Computed properties of V5TaIr2 (P-4m2)

This crystal was derived from Ti5TaIr2 (P-4m2) by replacing Ti by V.

How was it computed?
r2SCAN: meta-GGA DFT (our DFT code), gave the structure
PBEsol: plane-wave DFT (our DFT code), relaxed for itself

Computing times, on virtual CPUs of a shared AMD EPYC server
Method | k-points | One run
r2SCAN (our DFT code) | 8×8×8 | 79 s on 1 CPU
PBEsol (our DFT code) | 8×8×8 | 62 s on 1 CPU
LAK (VASP) | 8×8×8 | not given
TM (VASP) | 8×8×8 | not given
HSE06 (our DFT code) | 7×7×7 | 82 s on 6 CPUs
One run is the wall time to compute the 8-atom cell from scratch, at fixed geometry with those k-points, plus any analysis of its bands, orbitals and charges, which differs between methods.

The resistivity is only the part that phonons cause in a perfect, ordered crystal, by the Boltzmann equation with harmonic phonons and no thermal expansion. In tests, half of 74 compounds measured 1.1 to 2 times r2SCAN's value, or 1.2 to 2.1 times PBEsol's, in part from their defects. A quarter measured more, carbides often several times as much, and a few about a third less than was computed. Spin-orbit coupling is left out, and can matter with Ir or Ta: in tests with Ta, W, Re, Ir and Pt, leaving it out put the resistivity 4 to 36% low. The mean over directions is the inverse of the mean conductivity, and is near a polycrystal's value.

Where are the atoms?
Tetragonal, P-4m2 (No. 115), with a = 4.811 Å, c = 4.872 Å
V 1a (0, 0, 0), 4k (0.251, 1/2, 0.247)
Ta 1d (0, 0, 1/2)
Ir 2g (1/2, 0, 0.245)

What is known of its stability?
At 0 K, r2SCAN finds no imaginary vibration in a supercell of 64 atoms, though the machine-learned potential SevenNet-l3i5 finds it unstable, with imaginary vibration in a supercell of 64 atoms (down to 34i cm⁻¹).

What does the calculation predict?
Property | r2SCAN | PBEsol
Formation energy (eV/atom) | −0.527 | −0.469
Volume per atom (Å³) | 14.10 | 13.86
Resistivity from phonons at 300 K (mean over directions), in μΩ cm | 18.4 | 27.2
Bulk modulus (GPa) | n/a | 257

It has no band gap in r2SCAN, and the states at the Fermi level are mainly V d. It has none in HSE06 either.